Computed properties of LaZnSbS (R-3m)

The starting structure is a calculated one from the Alexandria database (agm005216997).

We optimised the atoms and lattice with plane-wave r2SCAN in VASP, keeping the symmetry. We then ran the hybrid HSE06 (VASP) on the result. For comparison we relaxed it with PBEsol (VASP) and the machine-learned potential MACE-MPA-0.

Computing times, on virtual CPUs of a shared Intel Xeon server
Method | k-points | One run
r2SCAN (VASP) | 10×10×10 | 6.9 min on 16 CPUs
PBEsol (VASP) | 10×10×10 | 2.4 min on 12 CPUs
HSE06 (VASP) | 6×6×6 | 51 min on 16 CPUs
MACE-MPA-0 | n/a | 8.1 s on 1 CPU
One run is the wall time to compute the 8-atom cell from scratch, at fixed geometry with those k-points, plus any analysis of its bands, orbitals and charges, which differs between methods.

Spin-orbit coupling is left out of the properties listed below, though the crystal holds Sb. The formation energy's elemental references include the S8 molecule.

Trigonal, R-3m (No. 166, hexagonal axes), with a = 4.605 Å, c = 35.272 Å
S 6c (0, 0, 0.1966)
Zn 6c (0, 0, 0.3042)
Sb 6c (0, 0, 0.3830)
La 6c (0, 0, 0.1128)

La has 4 S at 2.79 to 2.96 Å; Zn has 4 Sb at 2.75 to 2.78 Å.

Method | Band gap (eV) | Formation energy (eV/atom) | Volume per atom (Å³) | Bulk modulus (GPa)
r2SCAN | 0.00 | −1.336 | 26.99 | n/a
HSE06 | 0.29 | n/a | n/a | n/a
PBEsol | 0.00 | −1.131 | 25.95 | n/a
MACE-MPA-0 | n/a | −1.150 | 26.93 | 52

It has no band gap in r2SCAN.

At 0 K, MACE-MPA-0 finds no imaginary vibration in a supercell of 32 atoms.